Relaxed structures: Ge5Si

Hydrostatic pressure was applied to Ge5Si. The atoms and the lattice relaxed at each pressure.

Ge5Si (P3m1), at 0.5 GPa, relaxed in PBEsol (GPAW):
{"group": "P3m1", "cell": {"a": 3.982, "c": 9.739}, "sites": [["Ge", "1a", 0, 0, 0.3296], ["Ge", "1b", "1/3", "2/3", 0.0041], ["Ge", "1b", "1/3", "2/3", 0.7516], ["Ge", "1c", "2/3", "1/3", 0.4149], ["Ge", "1c", "2/3", "1/3", 0.6666], ["Si", "1a", 0, 0, 0.0832]]}

Ge5Si (P3m1), at 1 GPa, relaxed in PBEsol (GPAW):
{"group": "P3m1", "cell": {"a": 3.973, "c": 9.718}, "sites": [["Ge", "1a", 0, 0, 0.3296], ["Ge", "1b", "1/3", "2/3", 0.0041], ["Ge", "1b", "1/3", "2/3", 0.7516], ["Ge", "1c", "2/3", "1/3", 0.415], ["Ge", "1c", "2/3", "1/3", 0.6666], ["Si", "1a", 0, 0, 0.0831]]}

Ge5Si (P3m1), at 1.5 GPa, relaxed in PBEsol (GPAW):
{"group": "P3m1", "cell": {"a": 3.965, "c": 9.698}, "sites": [["Ge", "1a", 0, 0, 0.3296], ["Ge", "1b", "1/3", "2/3", 0.0041], ["Ge", "1b", "1/3", "2/3", 0.7516], ["Ge", "1c", "2/3", "1/3", 0.415], ["Ge", "1c", "2/3", "1/3", 0.6666], ["Si", "1a", 0, 0, 0.0831]]}
